Relaxed structures: Ba2LaNbO6

In Ba2LaNbO6, one Nb atom in 4 was replaced by Ag or Te. All runs used one cell of 40 atoms, in which the atoms and the lattice relaxed.

Ag substituting for Nb in Ba2LaNbO6 (C2/m), 1 in 4, relaxed in r2SCAN:
{"group": "C2/m", "cell": {"a": 12.307, "b": 12.157, "c": 10.51, "beta": 125.13}, "sites": [["Ag", "2c", 0, 0, 0.5], ["Ba", "4i", 0.1157, 0, 0.2478], ["Ba", "4i", 0.1262, 0.5, 0.2507], ["Ba", "8j", 0.1207, 0.2468, 0.7464], ["La", "4f", 0.25, 0.25, 0.5], ["La", "4i", 0.2477, 0.5, 0.9948], ["Nb", "2d", 0, 0.5, 0.5], ["Nb", "4g", 0, 0.2499, 0], ["O", "4i", 0.139, 0, 0.7325], ["O", "4i", 0.1531, 0.5, 0.7255], ["O", "8j", 0.09, 0.3841, 0.4561], ["O", "8j", 0.0926, 0.366, 0.9609], ["O", "8j", 0.094, 0.1347, 0.9618], ["O", "8j", 0.1032, 0.1166, 0.4757], ["O", "8j", 0.1483, 0.2475, 0.2272]]}

Ag substituting for Nb in Ba2LaNbO6 (C2/m), 1 in 4, relaxed in PBEsol:
{"group": "C2/m", "cell": {"a": 12.227, "b": 12.051, "c": 10.41, "beta": 125.03}, "sites": [["Ag", "2c", 0, 0, 0.5], ["Ba", "4i", 0.1147, 0, 0.2471], ["Ba", "4i", 0.1253, 0.5, 0.2507], ["Ba", "8j", 0.1196, 0.2469, 0.746], ["La", "4f", 0.25, 0.25, 0.5], ["La", "4i", 0.2478, 0.5, 0.9952], ["Nb", "2d", 0, 0.5, 0.5], ["Nb", "4g", 0, 0.2499, 0], ["O", "4i", 0.1411, 0, 0.7335], ["O", "4i", 0.1558, 0.5, 0.7258], ["O", "8j", 0.0883, 0.3836, 0.4524], ["O", "8j", 0.0902, 0.3667, 0.9563], ["O", "8j", 0.0925, 0.1342, 0.9583], ["O", "8j", 0.1026, 0.1172, 0.4737], ["O", "8j", 0.1513, 0.2471, 0.2274]]}

Ag substituting for Nb in Ba2LaNbO6 (C2/m), 1 in 4, relaxed in r2SCAN+D3(BJ)-ATM:
{"group": "C2/m", "cell": {"a": 12.286, "b": 12.125, "c": 10.485, "beta": 125.15}, "sites": [["Ag", "2c", 0, 0, 0.5], ["Ba", "4i", 0.1157, 0, 0.248], ["Ba", "4i", 0.1264, 0.5, 0.2506], ["Ba", "8j", 0.1207, 0.2468, 0.7463], ["La", "4f", 0.25, 0.25, 0.5], ["La", "4i", 0.2477, 0.5, 0.9947], ["Nb", "2d", 0, 0.5, 0.5], ["Nb", "4g", 0, 0.2498, 0], ["O", "4i", 0.1391, 0, 0.7325], ["O", "4i", 0.1537, 0.5, 0.7255], ["O", "8j", 0.0897, 0.384, 0.4554], ["O", "8j", 0.0923, 0.3662, 0.9605], ["O", "8j", 0.0938, 0.1347, 0.9612], ["O", "8j", 0.1032, 0.1166, 0.4757], ["O", "8j", 0.1488, 0.2474, 0.2273]]}

Te substituting for Nb in Ba2LaNbO6 (C2/m), 1 in 4, spin-polarized, relaxed in r2SCAN:
{"group": "C2/m", "cell": {"a": 12.375, "b": 12.219, "c": 10.561, "beta": 125.14}, "sites": [["Ba", "4i", 0.1177, 0.5, 0.2479], ["Ba", "4i", 0.1201, 0, 0.2438], ["Ba", "8j", 0.1217, 0.2519, 0.7496], ["La", "4f", 0.25, 0.25, 0.5], ["La", "4i", 0.2497, 0.5, 0], ["Nb", "2d", 0, 0.5, 0.5], ["Nb", "4g", 0, 0.2503, 0], ["O", "4i", 0.1485, 0.5, 0.7266], ["O", "4i", 0.1545, 0, 0.7318], ["O", "8j", 0.092, 0.3653, 0.959], ["O", "8j", 0.0923, 0.3846, 0.4604], ["O", "8j", 0.0936, 0.1343, 0.9624], ["O", "8j", 0.0937, 0.1183, 0.4568], ["O", "8j", 0.1488, 0.2501, 0.2257], ["Te", "2c", 0, 0, 0.5]]}

Te substituting for Nb in Ba2LaNbO6 (C2/m), 1 in 4, spin-polarized, relaxed in PBEsol (doubtful):
{"group": "C2/m", "cell": {"a": 12.296, "b": 12.117, "c": 10.47, "beta": 125.05}, "sites": [["Ba", "4i", 0.1168, 0.5, 0.2479], ["Ba", "4i", 0.1189, 0, 0.2426], ["Ba", "8j", 0.1208, 0.2522, 0.7496], ["La", "4f", 0.25, 0.25, 0.5], ["La", "4i", 0.2495, 0.5, 0.9999], ["Nb", "2d", 0, 0.5, 0.5], ["Nb", "4g", 0, 0.2503, 0], ["O", "4i", 0.1514, 0.5, 0.7267], ["O", "4i", 0.1574, 0, 0.733], ["O", "8j", 0.0902, 0.3658, 0.9551], ["O", "8j", 0.0904, 0.384, 0.4566], ["O", "8j", 0.0923, 0.1337, 0.9592], ["O", "8j", 0.093, 0.1193, 0.4542], ["O", "8j", 0.1515, 0.2498, 0.2259], ["Te", "2c", 0, 0, 0.5]]}

Te substituting for Nb in Ba2LaNbO6 (C2/m), 1 in 4, spin-polarized, relaxed in r2SCAN+D3(BJ)-ATM:
{"group": "C2/m", "cell": {"a": 12.354, "b": 12.186, "c": 10.536, "beta": 125.16}, "sites": [["Ba", "4i", 0.1178, 0.5, 0.248], ["Ba", "4i", 0.1201, 0, 0.2438], ["Ba", "8j", 0.1217, 0.2518, 0.7496], ["La", "4f", 0.25, 0.25, 0.5], ["La", "4i", 0.2497, 0.5, 0], ["Nb", "2d", 0, 0.5, 0.5], ["Nb", "4g", 0, 0.2503, 0], ["O", "4i", 0.149, 0.5, 0.7267], ["O", "4i", 0.1549, 0, 0.7318], ["O", "8j", 0.0918, 0.3654, 0.9586], ["O", "8j", 0.0921, 0.3844, 0.46], ["O", "8j", 0.0934, 0.1342, 0.9619], ["O", "8j", 0.0935, 0.1184, 0.4564], ["O", "8j", 0.1492, 0.2501, 0.2258], ["Te", "2c", 0, 0, 0.5]]}
